Computed properties of FeCr2CSn (P4/mmm)

FeCr2CSn was derived from FeMn2CSn (P4/mmm; itself made from Mn3SnC by substitution) by replacing Mn by Cr.

VASP relaxed the cell in PBE, with PBE PAW potentials (C, Cr_pv, Fe, Sn_d), a 520 eV cutoff, Gaussian smearing of 0.1 eV. A copy was also relaxed with the machine-learned potential MACE-MPA-0.

Computing times, on virtual CPUs of a shared server
Method | k-points | One run
PBE (VASP) | 9×9×9 | 2.3 min on 2 CPUs
MACE-MPA-0 | n/a | under 1 s on 1 CPU
One run is the wall time to compute the 5-atom cell from scratch, at fixed geometry with those k-points, plus any analysis of its bands, orbitals and charges, which differs between methods.

The density of states is a broadened average over interpolated bands, and can be 20% or more from the value at the Fermi level itself. The formation energy's elemental references include diamond-cubic C. Bulk FeCr2CSn was computed with parallel spins. At its relaxed geometry under PBE, the lower of two antiparallel starts ends about 25 meV per magnetic atom higher, and no other order was tried.

The crystal is tetragonal (P4/mmm). Its primitive cell in fractional coordinates:
a, b, c = 3.971, 3.971, 3.865 Å; α, β, γ = 90°, 90°, 90°
C 0.5 0.5 0.5
Cr 0 0.5 0.5
Cr 0.5 0 0.5
Fe 0.5 0.5 0
Sn 0 0 0

Property | Method and value
Formation energy (eV/atom) | PBE gives 0.040, MACE-MPA-0 gives 0.043
Spin moment per atom (μB) | PBE gives 0.72
Volume per atom (Å³) | PBE gives 12.19, MACE-MPA-0 gives 12.07
Bulk modulus (GPa) | MACE-MPA-0 gives 141
Density of states at E_F (states/eV per atom) | PBE gives 0.84

It has no band gap in PBE, and the states at the Fermi level are mainly Cr d and Fe d.

At 0 K, MACE-MPA-0 finds no imaginary vibration in a supercell of 40 atoms. In PBE it is unstable against its elements.